Relaxed structures: Fe2SeTe

Superlattices of Fe2SeTe and Ni2SeTe were built with (0001) interfaces. Each has n planes of Fe and then n of Ni, and n was varied. Each stands free: its atoms and lattice relaxed, so the two kinds of layer share one in-plane lattice. The two pure crystals are given unstrained, in the same structure.

Fe2SeTe (P-6m2), spin-polarized, relaxed in PBE (VASP):
{"group": "P-6m2", "cell": {"a": 4.0, "c": 5.057}, "sites": [["Fe", "2i", "2/3", "1/3", 0.2382], ["Se", "1a", 0, 0, 0], ["Te", "1d", "1/3", "2/3", 0.5]]}

FeNiSeTe (P3m1), 3 + 3 superlattice, spin-polarized, relaxed in PBE (VASP):
{"group": "P3m1", "cell": {"a": 3.93, "c": 15.559}, "sites": [["Fe", "1a", 0, 0, 0.0745], ["Fe", "1a", 0, 0, 0.748], ["Fe", "1a", 0, 0, 0.9209], ["Ni", "1a", 0, 0, 0.2512], ["Ni", "1a", 0, 0, 0.4149], ["Ni", "1a", 0, 0, 0.5863], ["Se", "1c", "2/3", "1/3", 0.3363], ["Se", "1c", "2/3", "1/3", 0.6697], ["Se", "1c", "2/3", "1/3", 0.9973], ["Te", "1b", "1/3", "2/3", 0.1693], ["Te", "1b", "1/3", "2/3", 0.4998], ["Te", "1b", "1/3", "2/3", 0.8318]]}

FeNiSeTe (P-6m2), 4 + 4 superlattice, spin-polarized, relaxed in PBE (VASP):
{"group": "P-6m2", "cell": {"a": 3.928, "c": 20.806}, "sites": [["Fe", "2g", 0, 0, 0.3185], ["Fe", "2g", 0, 0, 0.4324], ["Ni", "2g", 0, 0, 0.064], ["Ni", "2g", 0, 0, 0.1864], ["Se", "2i", "2/3", "1/3", 0.1231], ["Se", "2i", "2/3", "1/3", 0.3783], ["Te", "1c", "1/3", "2/3", 0], ["Te", "1d", "1/3", "2/3", 0.5], ["Te", "2h", "1/3", "2/3", 0.2481]]}
